Relaxed structures: Si3Ge5

The amount of Sb in Si3Ge5 was varied, by putting it in place of one Si atom (next to 1 Ge and 3 Si) in cells of 32 and 16 atoms. In each cell the atoms and the lattice relaxed.

Si3Ge5 (Cm), relaxed in LDA (CP2K):
{"group": "Cm", "cell": {"a": 14.469, "b": 3.883, "c": 6.71, "beta": 117.63}, "sites": [["Ge", "2a", 0.0311, 0.5, 0.8666], ["Ge", "2a", 0.2192, 0.5, 0.0514], ["Ge", "2a", 0.2788, 0.5, 0.4494], ["Ge", "2a", 0.2842, 0, 0.9473], ["Ge", "2a", 0.4678, 0.5, 0.6317], ["Si", "2a", 0.0318, 0, 0.3626], ["Si", "2a", 0.216, 0, 0.5505], ["Si", "2a", 0.471, 0, 0.1405]]}

Sb substituting for Si (next to 1 Ge and 3 Si) in Si3Ge5 (Cm), 8.33% Sb, relaxed in PBEsol (GPAW):
32
Lattice="0 -8.0084 0 3.1812 -4.0042 -6.0579 11.5041 4.0042 6.029" pbc="T T T"
Sb 2.485 -4.004 -3.881
Si 2.499 -8.008 -3.841
Ge 5.868 -9.978 -3.341
Ge 5.868 -6.039 -3.341
Si 4.611 -8.008 -2.736
Si 4.778 -4.004 -2.655
Ge 8.069 -6.024 -2.231
Ge 8.069 -1.984 -2.231
Ge 8.25 -8.008 -0.808
Ge 0.901 -6.028 -0.804
Ge 8.178 -4.004 -0.841
Ge 0.901 -1.981 -0.804
Ge 11.652 -5.971 -0.372
Ge 11.652 -2.038 -0.372
Ge 4.363 -8.008 -0.329
Ge 4.352 -4.004 -0.288
Ge 3.087 -6.013 0.308
Ge 10.36 -4.004 0.287
Ge 3.087 -1.995 0.308
Ge 10.456 0 0.292
Si 13.796 -5.841 0.737
Si 13.796 -2.167 0.737
Si 6.48 -4.004 0.873
Si 6.496 0 0.855
Si 6.649 -6.007 2.164
Si 6.649 -2.002 2.164
Ge 9.964 -4.004 2.699
Ge 9.937 0 2.682
Si 8.744 -2.003 3.292
Si 8.744 2.003 3.292
Ge 12.175 -4.004 3.794
Ge 12.05 0 3.931

Sb substituting for Si (next to 1 Ge and 3 Si) in Si3Ge5 (Cm), 8.33% Sb, relaxed in r2SCAN (VASP):
32
Lattice="0 -8.002 0 3.1757 -4.001 -6.05 11.5225 4.001 6.0414" pbc="T T T"
Sb 2.496 -4.001 -3.884
Si 2.496 -8.002 -3.839
Ge 5.876 -9.97 -3.327
Ge 5.876 -6.034 -3.327
Si 4.612 -8.002 -2.73
Si 4.785 -4.001 -2.644
Ge 8.076 -6.017 -2.219
Ge 8.076 -1.985 -2.219
Ge 8.251 -8.002 -0.799
Ge 0.895 -6.015 -0.802
Ge 8.192 -4.001 -0.823
Ge 0.895 -1.987 -0.802
Ge 11.658 -5.968 -0.354
Ge 11.658 -2.034 -0.354
Ge 4.355 -8.002 -0.323
Ge 4.354 -4.001 -0.28
Ge 3.08 -6.005 0.312
Ge 10.371 -4.001 0.304
Ge 3.08 -1.997 0.312
Ge 10.453 0 0.309
Si 13.801 -5.831 0.752
Si 13.801 -2.171 0.752
Si 6.481 -4.001 0.878
Si 6.493 0 0.857
Si 6.662 -6.002 2.171
Si 6.662 -1.999 2.171
Ge 9.987 -4.001 2.716
Ge 9.958 0 2.701
Si 8.758 -2.001 3.302
Si 8.758 2.001 3.302
Ge 12.196 -4.001 3.816
Ge 12.077 0 3.934

Sb substituting for Si (next to 1 Ge and 3 Si) in Si3Ge5 (Cm), 8.33% Sb, relaxed in LDA (CP2K):
32
Lattice="0 -7.8914 0 3.133 -3.9457 -5.9711 11.3574 3.9457 5.9572" pbc="T T T"
Si 2.46 -7.891 -3.781
Sb 2.452 -3.946 -3.829
Ge 5.798 -9.833 -3.288
Ge 5.798 -5.949 -3.288
Si 4.554 -7.891 -2.691
Si 4.719 -3.946 -2.612
Ge 7.961 -5.934 -2.188
Ge 7.961 -1.957 -2.188
Ge 8.139 -7.891 -0.791
Ge 0.889 -5.935 -0.793
Ge 8.078 -3.946 -0.819
Ge 0.889 -1.956 -0.793
Ge 11.488 -5.886 -0.354
Ge 11.488 -2.005 -0.354
Ge 4.292 -7.891 -0.32
Ge 4.286 -3.946 -0.282
Ge 3.04 -5.924 0.307
Ge 10.224 -3.946 0.294
Ge 3.04 -1.968 0.307
Ge 10.307 0 0.302
Si 13.606 -5.752 0.73
Si 13.606 -2.14 0.73
Si 6.401 0 0.84
Si 6.389 -3.946 0.857
Si 6.563 -5.919 2.142
Si 6.563 -1.973 2.142
Ge 9.847 -3.946 2.671
Ge 9.818 0 2.661
Si 8.637 -1.976 3.257
Si 8.637 1.976 3.257
Ge 12.018 -3.946 3.763
Ge 11.897 0 3.89

Sb substituting for Si (next to 1 Ge and 3 Si) in Si3Ge5 (Cm), 16.7% Sb, relaxed in PBEsol (GPAW):
16
Lattice="-4.1669 2.0022 -6.0849 -7.381 -2.0028 0.0341 -0.0054 8.0313 0.0111" pbc="T T T"
Ge -8.413 2.004 -5.734
Ge -8.476 6.02 -5.73
Si -5.029 4.175 -5.298
Si -5.07 7.859 -5.32
Sb -4.906 1.991 -3.888
Si -4.867 6.028 -3.853
Ge -8.926 2.033 -3.326
Ge -8.876 6.005 -3.309
Si -2.615 1.996 -2.672
Si -2.762 6.032 -2.741
Ge -6.663 6.028 -2.207
Ge -6.818 2.013 -2.062
Ge -6.456 -0.019 -0.764
Ge -6.486 4.043 -0.766
Ge -3.016 2.039 -0.304
Ge -3.048 5.998 -0.343

Sb substituting for Si (next to 1 Ge and 3 Si) in Si3Ge5 (Cm), 16.7% Sb, relaxed in r2SCAN (VASP):
16
Lattice="-4.1767 2.0018 -6.0902 -7.3906 -2.0031 0.0286 -0.0051 8.0314 0.0114" pbc="T T T"
Ge -8.441 2.004 -5.742
Ge -8.499 6.019 -5.74
Si -5.048 4.18 -5.307
Si -5.087 7.855 -5.329
Sb -4.901 1.992 -3.896
Si -4.872 6.027 -3.862
Ge -8.929 2.032 -3.327
Ge -8.882 6.003 -3.314
Si -2.61 1.996 -2.669
Si -2.765 6.03 -2.745
Ge -6.669 6.026 -2.21
Ge -6.818 2.015 -2.074
Ge -6.475 -0.014 -0.77
Ge -6.501 4.038 -0.769
Ge -3.026 2.039 -0.304
Ge -3.057 5.998 -0.344

Sb substituting for Si (next to 1 Ge and 3 Si) in Si3Ge5 (Cm), 16.7% Sb, relaxed in LDA (CP2K):
16
Lattice="-4.1153 1.974 -6.0063 -7.2846 -1.9749 0.0301 -0.0052 7.9188 0.0111" pbc="T T T"
Ge -8.314 1.976 -5.661
Ge -8.373 5.935 -5.659
Si -5.013 7.746 -5.261
Si -4.975 4.12 -5.241
Sb -4.837 1.964 -3.84
Si -4.806 5.943 -3.801
Ge -8.797 2.005 -3.283
Ge -8.751 5.92 -3.27
Si -2.72 5.946 -2.704
Si -2.57 1.969 -2.634
Ge -6.576 5.942 -2.174
Ge -6.724 1.986 -2.034
Ge -6.375 -0.016 -0.759
Ge -6.402 3.985 -0.758
Ge -2.988 2.01 -0.302
Ge -3.018 5.914 -0.339
